Crystal record: ZrLiSi2 (P4/nmm)

This crystal was derived from ZrCuSi2 (P4/nmm) by replacing Cu by Li.

Method
Structure relaxed by PBEsol in the program VASP. Relaxed separately: the machine-learned potential PET-MAD-S 1.6.

Computing times, on virtual CPUs of a shared server
Method | k-points | One run
PBEsol (VASP) | 9×9×4 | 3.3 min on 1 CPU
PET-MAD-S 1.6 | n/a | under 1 s on 1 CPU
One run is the wall time to compute the 8-atom cell from scratch, at fixed geometry with those k-points, plus any analysis of its bands, orbitals and charges, which differs between methods.

The density of states is a broadened average over interpolated bands, and can be 20% or more from the value at the Fermi level itself.

Structure
The crystal is tetragonal (P4/nmm). Its primitive cell in fractional coordinates:
a, b, c = 3.682, 3.682, 9.388 Å; α, β, γ = 90°, 90°, 90°
Si 0 0.5 0.1978
Si 0.5 0 0.8022
Si 0.5 0.5 0.5
Si 0 0 0.5
Li 0 0 0
Li 0.5 0.5 0
Zr 0.5 0 0.276
Zr 0 0.5 0.724

Properties
Formation energy (eV/atom): PBEsol gives −0.511, PET-MAD-S 1.6 gives −0.460
Volume per atom (Å³): PBEsol gives 15.91, PET-MAD-S 1.6 gives 16.45
Bulk modulus (GPa): PET-MAD-S 1.6 gives 84
Density of states at E_F (states/eV per atom): PBEsol gives 0.44

It has no band gap in PBEsol, and the states at the Fermi level are mainly Zr d and Si p.

Stability
At 0 K, PET-MAD-S 1.6 finds no imaginary vibration in a supercell of 32 atoms.